Relaxed structures: RbTlIn2I4

In RbTlIn2I4, a fraction x of the I atoms was replaced by Cl. Every composition used one cell of 8 atoms with 4 of these sites, and the atoms and the lattice relaxed.

RbTlIn2I4 (P2/m), relaxed in mBEEF (VASP):
{"group": "P2/m", "cell": {"a": 8.875, "b": 5.08, "c": 8.887, "beta": 109.18}, "sites": [["I", "2m", 0.2549, 0, 0.7481], ["I", "2n", 0.2581, 0.5, 0.2565], ["In", "1e", 0.5, 0.5, 0], ["In", "1g", 0.5, 0, 0.5], ["Rb", "1a", 0, 0, 0], ["Tl", "1f", 0, 0.5, 0.5]]}

RbTlIn2I4 (P2/m), relaxed in PBEsol0+SOC (our DFT code):
{"group": "P2/m", "cell": {"a": 8.557, "b": 4.939, "c": 8.562, "beta": 109.4}, "sites": [["I", "2m", 0.2556, 0, 0.7468], ["I", "2n", 0.26, 0.5, 0.2587], ["In", "1e", 0.5, 0.5, 0], ["In", "1g", 0.5, 0, 0.5], ["Rb", "1a", 0, 0, 0], ["Tl", "1f", 0, 0.5, 0.5]]}

RbTlIn2I4 (P2/m), relaxed in optB88-vdW (CP2K):
{"group": "P2/m", "cell": {"a": 8.709, "b": 5.04, "c": 8.712, "beta": 109.53}, "sites": [["I", "2m", 0.2512, 0, 0.7449], ["I", "2n", 0.2557, 0.5, 0.2577], ["In", "1f", 0, 0.5, 0.5], ["In", "1g", 0.5, 0, 0.5], ["Rb", "1a", 0, 0, 0], ["Tl", "1e", 0.5, 0.5, 0]]}

RbTlIn2I3Cl (Pm), relaxed in mBEEF (VASP):
{"group": "Pm", "cell": {"a": 8.649, "b": 5.033, "c": 8.735, "beta": 108.02}, "sites": [["Cl", "1a", 0.2211, 0, 0.7074], ["I", "1a", 0.7388, 0, 0.2294], ["I", "1b", 0.2625, 0.5, 0.2653], ["I", "1b", 0.7457, 0.5, 0.7551], ["In", "1a", 0.4741, 0, 0.5344], ["In", "1b", 0.5168, 0.5, 0.0151], ["Rb", "1a", 0.0302, 0, 0.9825], ["Tl", "1b", 0.0108, 0.5, 0.5107]]}

RbTlIn2I3Cl (Pm), relaxed in HSE06 (our DFT code):
{"group": "Pm", "cell": {"a": 8.592, "b": 4.982, "c": 8.681, "beta": 107.8}, "sites": [["Cl", "1a", 0.2203, 0, 0.7062], ["I", "1a", 0.7395, 0, 0.2339], ["I", "1b", 0.264, 0.5, 0.2661], ["I", "1b", 0.7453, 0.5, 0.7552], ["In", "1a", 0.4738, 0, 0.5302], ["In", "1b", 0.5172, 0.5, 0.0147], ["Rb", "1a", 0.0299, 0, 0.9826], ["Tl", "1b", 0.01, 0.5, 0.5112]]}

RbTlIn2I2Cl2 (P2/m), unstable to distortion according to a learned potential, relaxed in r2SCAN (VASP):
{"group": "P2/m", "cell": {"a": 8.355, "b": 4.863, "c": 8.378, "beta": 108.55}, "sites": [["Cl", "2m", 0.2498, 0, 0.7493], ["I", "2n", 0.2603, 0.5, 0.2576], ["In", "1e", 0.5, 0.5, 0], ["In", "1g", 0.5, 0, 0.5], ["Rb", "1a", 0, 0, 0], ["Tl", "1f", 0, 0.5, 0.5]]}

RbTlIn2I2Cl2 (P2/m), unstable to distortion according to a learned potential, relaxed in mBEEF (VASP):
{"group": "P2/m", "cell": {"a": 8.446, "b": 4.986, "c": 8.457, "beta": 108.55}, "sites": [["Cl", "2m", 0.2468, 0, 0.7509], ["I", "2n", 0.2605, 0.5, 0.2577], ["In", "1e", 0.5, 0.5, 0], ["In", "1g", 0.5, 0, 0.5], ["Rb", "1a", 0, 0, 0], ["Tl", "1f", 0, 0.5, 0.5]]}

RbTlIn2I2Cl2 (P2/m), unstable to distortion according to a learned potential, relaxed in PBEsol0+SOC (our DFT code):
{"group": "P2/m", "cell": {"a": 8.241, "b": 4.799, "c": 8.249, "beta": 108.4}, "sites": [["Cl", "2m", 0.252, 0, 0.7501], ["I", "2n", 0.2591, 0.5, 0.2583], ["In", "1e", 0.5, 0.5, 0], ["In", "1g", 0.5, 0, 0.5], ["Rb", "1a", 0, 0, 0], ["Tl", "1f", 0, 0.5, 0.5]]}

RbTlIn2I2Cl2 (P2/m), unstable to distortion according to a learned potential, relaxed in HSE06 (our DFT code):
{"group": "P2/m", "cell": {"a": 8.433, "b": 4.917, "c": 8.445, "beta": 108.51}, "sites": [["Cl", "2m", 0.2504, 0, 0.751], ["I", "2n", 0.2596, 0.5, 0.2576], ["In", "1e", 0.5, 0.5, 0], ["In", "1g", 0.5, 0, 0.5], ["Rb", "1a", 0, 0, 0], ["Tl", "1f", 0, 0.5, 0.5]]}

RbTlIn2I2Cl2 (P2/m), unstable to distortion according to a learned potential, relaxed in optB88-vdW (CP2K):
{"group": "P2/m", "cell": {"a": 8.371, "b": 4.864, "c": 8.385, "beta": 108.82}, "sites": [["Cl", "2m", 0.2492, 0, 0.7511], ["I", "2n", 0.2586, 0.5, 0.2556], ["In", "1e", 0.5, 0.5, 0], ["In", "1g", 0.5, 0, 0.5], ["Rb", "1a", 0, 0, 0], ["Tl", "1f", 0, 0.5, 0.5]]}

RbTlIn2ICl3 (Pm), relaxed in HSE06 (our DFT code):
{"group": "Pm", "cell": {"a": 8.359, "b": 4.664, "c": 8.42, "beta": 108.31}, "sites": [["Cl", "1a", 0.2964, 0, 0.7698], ["Cl", "1a", 0.788, 0, 0.2388], ["Cl", "1b", 0.725, 0.5, 0.7688], ["I", "1b", 0.2385, 0.5, 0.2691], ["In", "1a", 0.4999, 0, 0.5459], ["In", "1b", 0.953, 0.5, 0.4532], ["Rb", "1a", 0.9903, 0, 0.9525], ["Tl", "1b", 0.509, 0.5, 0.0019]]}

RbTlIn2Cl4 (P2/m), relaxed in mBEEF (VASP):
{"group": "P2/m", "cell": {"a": 8.017, "b": 4.678, "c": 8.025, "beta": 109.65}, "sites": [["Cl", "2m", 0.2522, 0, 0.7497], ["Cl", "2n", 0.2531, 0.5, 0.2518], ["In", "1e", 0.5, 0.5, 0], ["In", "1g", 0.5, 0, 0.5], ["Rb", "1a", 0, 0, 0], ["Tl", "1f", 0, 0.5, 0.5]]}

RbTlIn2Cl4 (P2/m), relaxed in PBEsol0+SOC (our DFT code):
{"group": "P2/m", "cell": {"a": 7.809, "b": 4.515, "c": 7.817, "beta": 109.47}, "sites": [["Cl", "2m", 0.2504, 0, 0.7476], ["Cl", "2n", 0.2531, 0.5, 0.2544], ["In", "1f", 0, 0.5, 0.5], ["In", "1g", 0.5, 0, 0.5], ["Rb", "1a", 0, 0, 0], ["Tl", "1e", 0.5, 0.5, 0]]}

RbTlIn2Cl4 (P2/m), relaxed in optB88-vdW (CP2K):
{"group": "P2/m", "cell": {"a": 7.909, "b": 4.582, "c": 7.912, "beta": 109.56}, "sites": [["Cl", "2m", 0.2526, 0, 0.7509], ["Cl", "2n", 0.2533, 0.5, 0.2513], ["In", "1e", 0.5, 0.5, 0], ["In", "1g", 0.5, 0, 0.5], ["Rb", "1a", 0, 0, 0], ["Tl", "1f", 0, 0.5, 0.5]]}
